Relaxed structures from a DFT study of interstitial Mn in ZrO2 (P21/c)

They can include metastable forms and reference structures, such as a clean host or a free molecule. Learned potentials proposed many of the starting structures, and made any amorphous part.

A periodic cell (MnO48Zr24, charge -3, net moment 2 μB), relaxed in DD-RSH-CAM:
73
Lattice="6.0144 -5.2253 -5.2696 6.0144 5.2253 -5.2696 3.4302 0 10.5104" pbc="T T T"
O 8.468 0.863 -7.08
Zr 10.256 -0.198 -6.768
Zr 7.407 -2.86 -6.416
Zr 7.365 2.431 -6.402
O 9.113 -1.79 -6.145
O 10.933 1.285 -5.368
O 11.471 -1.246 -5.2
O 6.175 3.997 -5.178
O 6.324 -1.276 -5.135
O 8.231 -3.567 -4.587
O 8.063 1.906 -4.496
Zr 9.864 -2.397 -4.176
Zr 9.855 2.862 -4.188
Zr 4.778 -2.471 -4.137
O 8.766 -0.589 -3.776
Zr 12.076 0.25 -3.801
Zr 6.908 0.38 -3.818
Zr 6.866 -4.868 -3.649
Mn 7.427 -2.085 -3.549
O 5.314 1.4 -2.802
O 10.547 1.367 -2.788
O 5.078 -4.026 -2.738
O 11.039 -1.313 -2.571
O 5.875 -1.253 -2.55
O 5.775 3.871 -2.537
O 2.569 0.877 -1.895
O 7.66 0.908 -1.938
O 12.888 0.927 -1.911
O 7.584 -4.548 -1.701
Zr 9.281 -0.377 -1.714
Zr 4.274 -0.231 -1.573
Zr 14.56 -0.227 -1.582
Zr 6.67 -2.775 -1.187
Zr 6.476 2.411 -1.152
O 8.261 3.411 -0.85
O 3.061 -1.702 -0.838
O 8.037 -1.43 -0.478
O 10.106 1.212 -0.169
O 4.986 1.266 -0.186
O 10.521 -1.349 0.081
O 5.34 -1.238 0.113
O 12.414 1.646 0.742
O 7.276 1.686 0.744
O 7.339 -3.542 0.765
Zr 8.972 -2.374 1.122
Zr 8.97 2.803 1.052
Zr 6.095 0.204 1.497
Zr 11.198 0.214 1.476
O 12.857 -0.94 1.815
O 2.668 -0.828 1.82
O 7.798 4.305 1.794
O 7.728 -0.965 1.973
O 9.641 1.344 2.44
O 9.713 -3.907 2.456
O 4.591 1.288 2.473
O 10.081 -1.351 2.732
O 10.117 3.883 2.721
O 4.97 -1.367 2.753
O 6.872 0.924 3.395
Zr 3.38 -0.256 3.695
Zr 8.508 -0.252 3.747
Zr 5.6 2.39 4.112
Zr 5.631 -2.889 4.155
O 7.299 3.546 4.437
O 7.348 -1.712 4.514
O 9.226 -3.941 5.04
O 4.062 1.251 5.079
O 9.217 1.298 5.074
O 4.522 -1.293 5.371
O 6.402 1.69 5.984
Zr 8.08 2.901 6.324
Zr 5.25 0.196 6.742
O 6.935 -0.918 7.087

A periodic cell (MnO48Zr24, charge +5, net moment 4 μB), relaxed in DD-RSH-CAM:
73
Lattice="6.0144 -5.2253 -5.2696 6.0144 5.2253 -5.2696 3.4302 0 10.5104" pbc="T T T"
O 8.549 0.938 -7.109
Zr 10.172 -0.244 -6.764
Zr 7.37 2.387 -6.377
O 9.022 -1.735 -6.002
O 10.97 1.224 -5.352
O 11.386 -1.363 -5.164
O 6.241 -1.257 -5.207
O 6.326 4.016 -5.136
O 8.107 -3.605 -4.467
O 8.226 1.77 -4.512
Zr 9.98 2.739 -4.163
Zr 9.876 -2.337 -4.101
Zr 12.106 0.139 -3.8
Zr 7.053 0.245 -3.819
Zr 6.643 -5.001 -3.561
O 8.7 -0.885 -3.44
O 5.424 1.327 -2.755
O 5.26 -3.849 -2.692
O 10.631 1.343 -2.727
O 5.976 -1.423 -2.64
O 11.02 -1.304 -2.508
O 5.782 3.891 -2.506
O 7.723 0.884 -1.902
O 12.952 0.95 -1.861
O 7.651 -4.388 -1.837
Zr 4.567 -0.307 -1.835
O 2.521 0.804 -1.638
Zr 9.421 -0.22 -1.513
Zr 6.655 2.461 -1.177
Zr 6.557 -2.842 -1.042
O 8.274 3.5 -0.903
O 8.264 -1.761 -0.798
O 3.121 -1.496 -0.727
O 10.045 1.288 -0.131
O 4.462 0.941 0.001
O 5.503 -1.355 0.072
O 10.563 -1.255 0.108
Mn 2.827 0.16 0.051
O 7.091 1.724 0.685
O 12.402 1.691 0.695
O 7.302 -3.548 0.845
Zr 8.999 -2.38 1.092
Zr 8.945 2.793 1.095
Zr 11.218 0.223 1.498
O 2.689 -0.718 1.638
Zr 6.098 0.161 1.581
O 7.789 -0.879 1.831
O 12.929 -0.898 1.856
O 7.809 4.29 1.852
O 9.725 -3.887 2.515
O 9.643 1.359 2.484
O 4.509 1.393 2.555
O 4.889 -1.306 2.73
O 10.096 -1.32 2.714
O 10.163 3.869 2.738
O 6.843 0.925 3.403
Zr 8.54 -0.179 3.705
Zr 3.421 -0.1 3.733
Zr 8.695 4.947 3.736
Zr 10.716 -2.712 4.116
Zr 5.543 -2.726 4.204
Zr 5.66 2.424 4.171
O 7.316 -1.716 4.416
O 7.379 3.572 4.493
O 9.297 1.314 5.117
O 9.217 -3.938 5.157
O 4.115 1.269 5.155
O 4.499 -1.261 5.393
O 6.426 1.7 6.092
Zr 8.095 -2.437 6.239
Zr 8.08 2.834 6.338
Zr 5.201 0.197 6.774
O 6.952 -0.917 7.074

A periodic cell (MnO48Zr24, charge +1, net moment 4 μB), relaxed in DD-RSH-CAM:
73
Lattice="6.0144 -5.2253 -5.2696 6.0144 5.2253 -5.2696 3.4302 0 10.5104" pbc="T T T"
O 8.52 0.871 -7.116
Zr 10.208 -0.223 -6.763
Zr 7.311 -2.759 -6.381
Zr 7.352 2.369 -6.399
O 9.041 -1.712 -6.039
O 10.952 1.259 -5.368
O 6.249 -1.261 -5.183
O 11.385 -1.271 -5.132
O 6.25 3.953 -5.126
O 8.159 1.711 -4.512
O 8.091 -3.466 -4.43
Zr 9.849 -2.37 -4.152
Zr 9.89 2.758 -4.17
Zr 6.992 0.221 -3.788
Zr 12.108 0.203 -3.738
Zr 6.75 -5.021 -3.566
O 8.681 -0.871 -3.436
O 5.422 1.344 -2.812
O 10.544 1.329 -2.766
O 5.271 -3.847 -2.7
O 5.916 -1.381 -2.582
O 10.97 -1.351 -2.505
O 5.764 3.879 -2.47
O 7.698 0.897 -1.865
O 12.859 0.891 -1.86
O 7.663 -4.347 -1.808
O 2.563 0.92 -1.845
Zr 4.437 -0.207 -1.717
Zr 9.403 -0.222 -1.531
Zr 14.558 -0.219 -1.546
Zr 6.499 -2.827 -1.08
Zr 6.522 2.392 -1.094
O 3.095 -1.759 -0.849
O 8.214 -1.72 -0.798
O 8.209 3.517 -0.798
O 4.933 1.27 -0.156
O 10.098 1.271 -0.154
Mn 2.591 0.001 -0.004
O 5.393 -1.278 0.095
O 10.533 -1.273 0.113
O 7.263 -3.508 0.791
O 7.266 1.715 0.767
O 12.417 1.718 0.757
Zr 8.968 -2.389 1.082
Zr 8.98 2.835 1.083
Zr 6.072 0.217 1.505
Zr 11.227 0.221 1.491
O 2.61 -0.923 1.834
O 7.772 -0.892 1.818
O 12.932 -0.899 1.825
O 7.793 4.319 1.843
O 9.676 -3.87 2.492
O 4.494 1.33 2.479
O 9.661 1.35 2.465
O 4.94 -1.357 2.737
O 10.088 -1.33 2.726
O 10.123 3.894 2.751
O 6.823 0.904 3.386
Zr 3.398 -0.224 3.726
Zr 8.523 -0.204 3.698
Zr 5.649 -2.838 4.147
Zr 5.636 2.389 4.146
O 7.353 -1.718 4.438
O 7.349 3.509 4.462
O 9.224 -3.949 5.133
O 4.082 1.264 5.122
O 9.246 1.27 5.091
O 4.52 -1.266 5.377
O 6.407 1.706 6.027
Zr 8.117 -2.401 6.309
Zr 8.094 2.832 6.323
Zr 5.204 0.222 6.773
O 6.953 -0.881 7.038

A periodic cell (MnO48Zr24, net moment 3 μB), relaxed in DD-RSH-CAM:
73
Lattice="6.0144 -5.2253 -5.2696 6.0144 5.2253 -5.2696 3.4302 0 10.5104" pbc="T T T"
O 8.515 0.884 -7.099
Zr 10.221 -0.211 -6.764
Zr 7.322 2.359 -6.372
Zr 7.32 -2.831 -6.349
O 9.052 -1.722 -6.055
O 10.946 1.288 -5.368
O 6.255 -1.29 -5.189
O 11.404 -1.231 -5.131
O 6.133 3.889 -5.128
O 8.173 -3.53 -4.47
O 8.143 1.73 -4.499
Zr 9.883 -2.355 -4.17
Zr 9.883 2.837 -4.211
Zr 6.98 0.212 -3.79
Zr 12.11 0.242 -3.735
Zr 6.731 -5.038 -3.64
O 8.692 -0.87 -3.458
O 5.436 1.351 -2.813
O 10.554 1.36 -2.766
O 5.236 -3.84 -2.689
O 5.952 -1.386 -2.608
O 10.975 -1.349 -2.508
O 5.742 3.873 -2.467
O 7.663 -4.346 -1.851
O 7.708 0.883 -1.871
O 12.865 0.908 -1.855
O 2.624 0.874 -1.753
Zr 4.454 -0.196 -1.652
Zr 9.409 -0.222 -1.539
Zr 14.555 -0.234 -1.527
Zr 6.498 -2.818 -1.11
Zr 6.546 2.401 -1.122
O 3.027 -1.696 -0.793
O 8.253 -1.739 -0.817
O 8.232 3.529 -0.814
O 5.038 1.343 -0.153
O 10.089 1.273 -0.157
Mn 2.612 0.003 0.017
O 5.529 -1.306 0.068
O 10.538 -1.27 0.119
O 7.293 -3.529 0.775
O 7.306 1.716 0.761
O 12.387 1.729 0.763
Zr 8.982 -2.396 1.081
Zr 8.978 2.833 1.085
Zr 6.062 0.218 1.485
Zr 11.22 0.221 1.498
O 2.538 -0.89 1.771
O 7.773 -0.91 1.815
O 12.919 -0.885 1.829
O 7.793 4.319 1.856
O 9.713 -3.901 2.51
O 4.49 1.343 2.472
O 9.652 1.344 2.47
O 10.086 -1.36 2.73
O 4.914 -1.318 2.709
O 10.125 3.881 2.757
O 6.821 0.905 3.375
Zr 3.368 -0.183 3.711
Zr 8.521 -0.235 3.689
Zr 5.632 -2.832 4.143
Zr 5.63 2.381 4.143
O 7.323 -1.697 4.455
O 7.303 3.502 4.466
O 9.23 1.231 5.091
O 4.073 1.252 5.112
O 9.128 -3.921 5.151
O 4.526 -1.262 5.385
O 6.375 1.693 6.055
Zr 8.119 -2.404 6.33
Zr 8.06 2.82 6.355
Zr 5.217 0.174 6.789
O 6.948 -0.887 7.082

A periodic cell (MnO48Zr24, charge -1, net moment 2 μB), relaxed in HSE06:
73
Lattice="6.0144 -5.2253 -5.2696 6.0144 5.2253 -5.2696 3.4302 0 10.5104" pbc="T T T"
O 8.515 0.88 -7.089
Zr 10.251 -0.205 -6.791
Zr 7.351 -2.835 -6.36
Zr 7.365 2.415 -6.353
O 9.075 -1.726 -6.082
O 10.949 1.263 -5.385
O 6.256 -1.25 -5.216
O 11.418 -1.244 -5.153
O 6.152 3.918 -5.149
O 8.123 1.771 -4.481
O 8.041 -3.325 -4.354
Zr 9.847 -2.321 -4.154
Zr 6.966 0.243 -3.802
Zr 12.091 0.236 -3.747
O 8.723 -0.761 -3.492
O 5.404 1.349 -2.807
O 5.261 -3.857 -2.725
O 10.549 1.353 -2.745
O 5.951 -1.401 -2.646
O 10.982 -1.355 -2.52
O 5.759 3.857 -2.491
O 7.652 -4.41 -1.807
O 2.59 0.883 -1.801
O 7.667 0.858 -1.829
O 12.851 0.878 -1.843
Zr 4.405 -0.239 -1.71
Zr 9.405 -0.205 -1.545
Zr 14.554 -0.233 -1.542
Zr 6.512 -2.842 -1.147
Zr 6.489 2.38 -1.1
O 8.294 -1.789 -0.878
O 3.066 -1.691 -0.807
O 8.2 3.468 -0.798
O 4.862 1.299 -0.131
O 10.062 1.266 -0.136
O 5.602 -1.331 -0.003
O 10.552 -1.265 0.106
Mn 3.046 0.207 0.325
O 7.277 -3.515 0.79
O 7.208 1.725 0.789
O 12.393 1.726 0.772
Zr 3.907 -2.354 1.044
Zr 8.977 -2.395 1.076
Zr 8.94 2.807 1.092
Zr 5.984 0.167 1.489
Zr 11.212 0.222 1.506
Zr 0.804 0.173 1.578
O 7.786 -0.897 1.785
O 12.926 -0.872 1.795
O 7.792 4.332 1.824
O 2.538 -0.973 1.904
O 9.667 -3.897 2.503
O 4.427 1.335 2.498
O 9.632 1.34 2.479
O 10.112 -1.36 2.716
O 4.972 -1.341 2.75
O 10.123 3.886 2.742
O 6.787 0.872 3.404
Zr 3.363 -0.243 3.745
Zr 8.526 -0.219 3.677
Zr 5.632 -2.842 4.149
Zr 5.616 2.369 4.141
O 7.352 -1.739 4.411
O 7.315 3.48 4.431
O 9.161 -3.939 5.118
O 4.065 1.241 5.143
O 9.215 1.263 5.096
O 4.506 -1.285 5.384
O 6.373 1.71 6.055
Zr 8.146 -2.417 6.298
Zr 8.073 2.826 6.339
Zr 5.197 0.194 6.792
O 6.934 -0.906 7.02

A periodic cell (MnO48Zr24, charge -3, net moment 2 μB), relaxed in HSE06:
73
Lattice="6.0144 -5.2253 -5.2696 6.0144 5.2253 -5.2696 3.4302 0 10.5104" pbc="T T T"
O 8.471 0.826 -7.082
Zr 10.253 -0.234 -6.809
Zr 7.365 -2.831 -6.419
Zr 7.363 2.41 -6.401
O 9.106 -1.797 -6.153
O 11.503 -1.231 -5.257
O 10.802 1.216 -5.318
O 6.309 -1.274 -5.193
O 6.233 3.977 -5.212
O 8.21 -3.557 -4.557
O 8.072 1.852 -4.493
Zr 4.754 -2.421 -4.166
Zr 9.967 -2.418 -4.241
Zr 9.786 2.861 -4.156
Zr 6.841 -4.945 -3.722
Zr 12.035 0.215 -3.747
Zr 6.885 0.33 -3.75
O 8.785 -0.683 -3.625
Mn 7.707 -2.322 -3.006
O 5.144 -3.942 -2.693
O 5.215 1.374 -2.744
O 10.511 1.4 -2.74
O 11.19 -1.33 -2.631
O 5.81 3.886 -2.579
O 5.837 -1.331 -2.531
O 7.665 -4.313 -1.859
O 2.498 0.846 -1.856
O 7.65 0.864 -1.859
O 12.84 0.883 -1.845
Zr 9.457 -0.279 -1.653
Zr 4.259 -0.205 -1.578
Zr 14.558 -0.233 -1.596
Zr 6.507 2.397 -1.183
Zr 6.333 -2.839 -0.977
O 3.078 -1.747 -0.862
O 8.257 3.478 -0.879
O 8.1 -1.722 -0.845
O 4.99 1.252 -0.166
O 10.093 1.263 -0.142
O 10.535 -1.277 0.073
O 5.328 -1.25 0.14
O 7.237 -3.497 0.82
O 12.405 1.732 0.784
O 7.269 1.751 0.763
Zr 8.959 -2.398 1.028
Zr 8.985 2.837 1.045
Zr 6.098 0.225 1.499
Zr 11.21 0.225 1.48
O 7.798 -0.892 1.799
O 12.915 -0.891 1.763
O 2.62 -0.826 1.799
O 7.838 4.376 1.759
O 9.651 -3.869 2.455
O 4.572 1.274 2.464
O 9.632 1.353 2.456
O 10.109 -1.351 2.69
O 4.962 -1.338 2.745
O 10.135 3.879 2.692
O 6.844 0.877 3.406
Zr 3.379 -0.193 3.675
Zr 8.546 -0.226 3.707
Zr 5.577 2.412 4.101
Zr 5.635 -2.833 4.151
O 7.376 -1.738 4.429
O 7.342 3.515 4.405
O 9.208 -3.947 5.084
O 4.017 1.272 5.102
O 9.194 1.283 5.073
O 4.542 -1.256 5.347
O 6.365 1.733 6.013
Zr 8.112 2.846 6.298
Zr 5.223 0.22 6.744
O 6.953 -0.861 7.03

A periodic cell (MnO48Zr24, charge -1, net moment 2 μB), relaxed in DD-RSH-CAM:
73
Lattice="6.0144 -5.2253 -5.2696 6.0144 5.2253 -5.2696 3.4302 0 10.5104" pbc="T T T"
O 8.527 0.91 -7.121
Zr 10.239 -0.201 -6.782
Zr 7.354 -2.822 -6.37
Zr 7.372 2.408 -6.353
O 9.055 -1.685 -6.054
O 10.968 1.262 -5.388
O 6.24 -1.251 -5.211
O 11.402 -1.242 -5.133
O 6.138 3.917 -5.137
O 8.141 1.745 -4.512
O 8.08 -3.345 -4.396
Zr 9.853 -2.3 -4.146
Zr 6.975 0.24 -3.814
Zr 12.108 0.236 -3.747
O 8.715 -0.781 -3.465
O 5.437 1.355 -2.833
O 5.248 -3.847 -2.723
O 5.964 -1.406 -2.654
O 10.576 1.338 -2.749
O 10.967 -1.36 -2.501
O 5.729 3.853 -2.473
O 7.689 0.89 -1.859
O 12.88 0.907 -1.871
O 7.665 -4.376 -1.822
O 2.581 0.897 -1.808
Zr 4.422 -0.237 -1.745
Zr 9.402 -0.206 -1.542
Zr 14.551 -0.237 -1.538
Zr 6.506 -2.834 -1.143
Zr 6.49 2.371 -1.097
O 8.273 -1.758 -0.847
O 3.061 -1.666 -0.768
O 8.173 3.498 -0.769
O 4.866 1.311 -0.143
O 10.076 1.271 -0.149
O 5.582 -1.336 0.006
O 10.534 -1.263 0.122
Mn 3.059 0.191 0.318
O 12.415 1.691 0.737
O 7.292 -3.536 0.77
O 7.223 1.694 0.76
Zr 3.913 -2.373 1.058
Zr 8.971 -2.393 1.076
Zr 8.931 2.807 1.09
Zr 5.984 0.161 1.492
Zr 11.215 0.226 1.503
Zr 0.778 0.169 1.609
O 7.769 -0.926 1.816
O 12.907 -0.896 1.824
O 2.538 -0.976 1.919
O 7.776 4.301 1.857
O 9.681 -3.898 2.489
O 4.421 1.32 2.465
O 9.639 1.334 2.461
O 10.095 -1.357 2.726
O 4.962 -1.346 2.769
O 10.107 3.883 2.76
O 6.799 0.897 3.38
Zr 3.355 -0.242 3.745
Zr 8.521 -0.221 3.676
Zr 5.642 -2.845 4.148
Zr 5.625 2.363 4.142
O 7.337 -1.714 4.434
O 7.292 3.508 4.464
O 9.184 -3.933 5.103
O 4.082 1.247 5.127
O 9.234 1.267 5.078
O 4.482 -1.285 5.397
O 6.391 1.682 6.034
Zr 8.148 -2.418 6.296
Zr 8.065 2.827 6.341
Zr 5.195 0.191 6.789
O 6.909 -0.938 7.028

A periodic cell (MnO48Zr24, charge -3), relaxed in DD-RSH-CAM:
73
Lattice="6.0144 -5.2253 -5.2696 6.0144 5.2253 -5.2696 3.4302 0 10.5104" pbc="T T T"
O 8.497 0.881 -7.107
Zr 10.26 -0.215 -6.788
Zr 7.397 -2.819 -6.394
Zr 7.37 2.428 -6.411
O 9.107 -1.735 -6.078
O 10.888 1.252 -5.352
O 6.265 -1.153 -5.153
O 11.511 -1.23 -5.227
O 6.214 3.98 -5.165
O 8.263 -3.726 -4.521
O 8.098 1.836 -4.517
Zr 9.951 -2.425 -4.191
Zr 9.844 2.865 -4.168
Zr 12.073 0.223 -3.771
Zr 6.909 0.407 -3.783
Zr 6.874 -4.984 -3.681
Mn 7.384 -2.235 -3.613
O 8.697 -0.692 -3.55
O 5.328 1.388 -2.801
O 10.525 1.369 -2.773
O 5.194 -3.97 -2.7
O 5.855 -1.31 -2.562
O 11.089 -1.272 -2.544
O 5.782 3.867 -2.545
O 2.575 0.855 -1.904
O 7.681 0.935 -1.895
O 12.858 0.924 -1.896
O 7.644 -4.479 -1.761
Zr 9.404 -0.259 -1.612
Zr 4.25 -0.23 -1.589
Zr 14.57 -0.194 -1.574
Zr 6.473 -2.852 -1.085
Zr 6.502 2.412 -1.128
O 3.063 -1.708 -0.82
O 8.145 -1.655 -0.766
O 8.254 3.45 -0.819
O 5 1.249 -0.189
O 10.089 1.238 -0.176
O 5.348 -1.259 0.123
O 10.527 -1.294 0.072
O 7.296 1.706 0.742
O 12.399 1.659 0.728
O 7.283 -3.526 0.784
Zr 8.963 -2.391 1.07
Zr 8.97 2.84 1.062
Zr 6.073 0.241 1.5
Zr 11.196 0.211 1.484
O 7.748 -0.914 1.842
O 12.883 -0.918 1.816
O 7.79 4.315 1.805
O 2.621 -0.935 1.868
O 9.618 -3.919 2.442
O 9.652 1.361 2.445
O 4.54 1.244 2.534
O 10.071 -1.308 2.665
O 10.114 3.891 2.727
O 4.971 -1.362 2.75
O 6.882 0.945 3.369
Zr 3.386 -0.229 3.716
Zr 8.54 -0.226 3.695
Zr 5.64 -2.854 4.136
Zr 5.619 2.399 4.109
O 7.337 -1.698 4.441
O 7.315 3.559 4.45
O 9.181 -3.965 5.06
O 4.072 1.284 5.11
O 9.22 1.346 5.065
O 4.523 -1.263 5.374
O 6.417 1.704 5.973
Zr 8.134 -2.436 6.309
Zr 8.082 2.887 6.307
Zr 5.231 0.244 6.773
O 6.912 -0.911 7.073
